FeAu7 (Im-3m)

FeAu7 was built from W (Im-3m) by replacing 87.5% of the W by Au in an ordered pattern, then replacing W by Fe.

The geometry is from PBE (420 eV cutoff) under symmetry constraints. Values from the machine-learned potential PET-OMat-S and r2SCAN follow a separate relaxation.

Computing times, on virtual CPUs of a shared Intel Xeon (Granite Rapids) server
Method | k-points | One run
PBE | 8×8×8 | 93 s on 2 CPUs
r2SCAN | 8×8×8 | 1.8 min on 2 CPUs
PET-OMat-S | n/a | under 1 s on 1 CPU
One run is the wall time to compute the 8-atom cell from scratch, at fixed geometry with those k-points, plus any analysis of its bands, orbitals and charges, which differs between methods.

A machine-learned potential finds that this structure, once disturbed, distorts and gains at least 17 meV per atom. The density of states is a broadened average over interpolated bands, and can be 20% or more from the value at the Fermi level itself. PBE: This metal's shear constants change too much with the k-mesh or smearing to give. The spins were started parallel, and another order may lie lower.

The crystal is cubic (Im-3m). Its primitive cell in JSON:
{"lattice_angstrom": [[-3.2691, 3.2691, 3.2691], [3.2691, -3.2691, 3.2691], [3.2691, 3.2691, -3.2691]], "species": ["Au", "Au", "Au", "Au", "Au", "Au", "Au", "Fe"], "fractional": [[0.0, 0.0, 0.0], [0.0, 0.5, 0.0], [0.0, 0.5, 0.5], [0.5, 0.0, 0.0], [0.5, 0.0, 0.5], [0.5, 0.5, 0.0], [0.5, 0.5, 0.5], [0.0, 0.0, 0.5]]}

Formation energy (eV/atom): PBE gives 0.127, PET-OMat-S gives 0.108, r2SCAN gives 0.118
Spin moment per atom (μB): PBE gives 0.40, r2SCAN gives 0.42
Volume per atom (Å³): PBE gives 17.47, PET-OMat-S gives 17.51, r2SCAN gives 17.10
Density of states at E_F (states/eV per atom): PBE gives 0.80, r2SCAN gives 0.75

It has no band gap in PBE.

At 0 K, PET-OMat-S finds it unstable, with imaginary vibration at the zone centre (down to 26i cm⁻¹). In PBE it is unstable against its elements.